Monoclinic LuScIn2N4 from first principles

LuScIn2N4 was built from YScIn2N4 (P2/m; itself made from ScN by substitution) by replacing Y by Lu.

The geometry is from r2SCAN (VASP, 520 eV cutoff) under symmetry constraints. Single-point runs followed with the hybrid HSE06 (VASP).

Computing times, on virtual CPUs of a shared Intel Xeon server
Method | k-points | One run
r2SCAN (VASP) | 5×8×5 | 3 min on 2 CPUs
mBEEF (VASP) | 5×8×5 | 2.7 min on 2 CPUs
mBJ (VASP) | 5×8×5 | 5.2 min on 1 CPU
DSH (VASP) | 3×4×3 | 11 min on 8 CPUs
HSE06 (VASP) | 3×4×3 | 8.8 min on 8 CPUs
HSE06+BSE (VASP) | 6×9×6 | 49 min on 16 CPUs
One run is the wall time to compute the 8-atom cell from scratch, at fixed geometry with those k-points, plus any analysis of its bands, orbitals and charges, which differs between methods. One run of DSH (VASP) leaves out the run for its permittivity. The time of a method with +BSE in its name includes its semilocal bands and screening, but not the run whose gap it borrows.

For the thermal conductivity, force constants were fitted to randomly displaced supercells, with k-meshes of their own, for the phonons' Boltzmann equation with three-phonon, four-phonon and isotope scattering. The crystal is perfect, ordered and at its 0 K volume, and conduction and scattering by electrons are left out. With r2SCAN or PBEsol, half of about 90 measured crystals came within a fifth and nine in ten within a factor of 2, not counting the softest and most anharmonic, for which no value is given. Where no program gave Born charges under r2SCAN, PBEsol's were used, which in eleven tests changed a value by up to 4%. A random alloy can conduct several times less than an ordered one, and tens of times less if its masses differ widely. A learned potential lacks long-range dipole forces, and is typically 10 to 25% from DFT.

The crystal is monoclinic (P2/m). Its primitive cell in fractional coordinates:
a, b, c = 5.741, 3.317, 5.62 Å; α, β, γ = 90°, 109.88°, 90°
N 0.7424 0 0.2423
N 0.2576 0 0.7577
N 0.2536 0.5 0.245
N 0.7464 0.5 0.755
Sc 0.5 0.5 0
Lu 0 0 0
In 0.5 0 0.5
In 0 0.5 0.5

At 0 K, r2SCAN finds no imaginary vibration at the zone centre.

Band gap (eV): r2SCAN gives 2.11, HSE06 gives 2.82
Formation energy (eV/atom): r2SCAN gives −1.030
Volume per atom (Å³): r2SCAN gives 12.58
Mean lattice thermal conductivity at 300 K (W/(m K)): r2SCAN gives 10.95

In r2SCAN the gap is indirect; the valence edge is mainly N p; the conduction edge is mainly In s, N s and Sc d. The machine-learned potential PET-OMAD-S disagrees on the mean lattice thermal conductivity at 300 K, giving 7.01 W/(m K). Excitons were added by the Bethe-Salpeter equation (HSE06+BSE, in VASP), on r2SCAN bands moved rigidly to the gap of HSE06. The equation's k-mesh and limited bands can put its refractive index 5% off, or 10% near the absorption edge. HSE06's gap is often 1 to 3 eV too narrow in a wide-gap crystal, and about 1 eV in a thin film, which puts the excitons too low by as much, and an index up to 15% too high. In HSE06+BSE, the mean refractive index at 589 nm is 3.00.